Computed properties of B3Al2NP4 (Cm)

B3Al2NP4 was built from Ga3Al2NP4 (R3m; itself made from GaP by substitution) by replacing Ga by B.

We optimised the atoms and lattice with plane-wave PBEsol in VASP, keeping the symmetry. For comparison we relaxed it with the machine-learned potential PET-OMAD-S.

Computing times, on virtual CPUs of a shared server
Method | k-points | One run
PBEsol (VASP) | 8×8×8 | 3.4 min on 2 CPUs
PET-OMAD-S | n/a | under 1 s on 1 CPU
One run is the wall time to compute the 10-atom cell from scratch, at fixed geometry with those k-points, plus any analysis of its bands, orbitals and charges, which differs between methods.

An atom moved by 1.3 Å as the cell relaxed, so its bonds may not be those that it was built with. The relaxed crystal lies within 0.1 Å of the higher symmetry R3m. In a test of crystals so near a higher symmetry, about one in twenty had stopped over 1 meV per atom short of its minimum. The formation energy's elemental references include orthorhombic P.

The crystal is monoclinic (Cm). Its primitive cell in fractional coordinates:
a, b, c = 3.506, 3.512, 14.964 Å; α, β, γ = 103.79°, 90°, 60.06°
N 0.208 0.584 0.8537
Al 0.1264 0.7473 0.9783
Al 0.6349 0.7301 0.2107
P 0.348 0.304 0.6362
P 0.8009 0.3982 0.4593
P 0.254 0.4921 0.2817
P 0.7448 0.5104 0.0504
B 0.2625 0.475 0.7664
B 0.7084 0.5831 0.5955
B 0.1621 0.6758 0.4178

Property | Method and value
Formation energy (eV/atom) | PBEsol gives −0.182, PET-OMAD-S gives −0.194
Volume per atom (Å³) | PBEsol gives 15.35, PET-OMAD-S gives 15.27
Bulk modulus (GPa) | PET-OMAD-S gives 99

It has no band gap in PBEsol. Local-orbital PBE in the program CP2K has no result, as its relaxation didn't settle in 14 steps.

At 0 K, PET-OMAD-S finds no imaginary vibration in a supercell of 40 atoms.